Relaxed structures: Ag2Te

In Ag2Te, every Te atom was replaced by S or Se. Each began in the structure of Ag2Te, and the atoms and the lattice relaxed within its symmetry.

Ag2Te (I4/mmm), unstable to distortion according to a learned potential, relaxed in PBEsol (ABINIT):
{"group": "I4/mmm", "cell": {"a": 4.807, "c": 6.2}, "sites": [["Ag", "4d", 0, 0.5, 0.25], ["Te", "2a", 0, 0, 0]]}

Ag2Te (I4/mmm), unstable to distortion according to a learned potential, relaxed in PBE+D3 (CP2K):
{"group": "I4/mmm", "cell": {"a": 4.91, "c": 6.201}, "sites": [["Ag", "4d", 0, 0.5, 0.25], ["Te", "2a", 0, 0, 0]]}

Ag2S (Fm-3m), unstable to distortion according to a learned potential, relaxed in PBEsol (ABINIT):
{"group": "Fm-3m", "cell": {"a": 6.095}, "sites": [["Ag", "8c", 0.25, 0.25, 0.25], ["S", "4a", 0, 0, 0]]}

Ag2S (started in Fm-3m), unstable to distortion according to a learned potential, relaxed in r2SCAN (VASP):
{"group": "I4/mmm", "cell": {"a": 4.377, "c": 6.186}, "sites": [["Ag", "4d", 0, 0.5, 0.25], ["S", "2a", 0, 0, 0]]}

Ag2S (started in Fm-3m), unstable to distortion according to a learned potential, relaxed in PBE+D3 (CP2K):
{"group": "I4/mmm", "cell": {"a": 4.355, "c": 6.17}, "sites": [["Ag", "4d", 0, 0.5, 0.25], ["S", "2a", 0, 0, 0]]}

Ag2Se (I4/mmm), unstable to distortion according to a learned potential, relaxed in PBEsol (ABINIT):
{"group": "I4/mmm", "cell": {"a": 4.479, "c": 6.22}, "sites": [["Ag", "4d", 0, 0.5, 0.25], ["Se", "2a", 0, 0, 0]]}

Ag2Se (I4/mmm), unstable to distortion according to a learned potential, relaxed in PBE+D3 (CP2K):
{"group": "I4/mmm", "cell": {"a": 4.571, "c": 6.201}, "sites": [["Ag", "4d", 0, 0.5, 0.25], ["Se", "2a", 0, 0, 0]]}

Ag2Se (I4/mmm), held on the lattice of Ag2Te, relaxed in PBEsol (ABINIT):
{"group": "I4/mmm", "cell": {"a": 4.807, "c": 6.2}, "sites": [["Ag", "4d", 0, 0.5, 0.25], ["Se", "2a", 0, 0, 0]]}

Ag2Se (I4/mmm), held on the lattice of Ag2Te, relaxed in r2SCAN (VASP):
{"group": "I4/mmm", "cell": {"a": 4.824, "c": 6.43}, "sites": [["Ag", "4d", 0, 0.5, 0.25], ["Se", "2a", 0, 0, 0]]}

Ag2Se (I4/mmm), held on the lattice of Ag2Te, relaxed in PBE+D3 (CP2K):
{"group": "I4/mmm", "cell": {"a": 4.91, "c": 6.201}, "sites": [["Ag", "4d", 0, 0.5, 0.25], ["Se", "2a", 0, 0, 0]]}
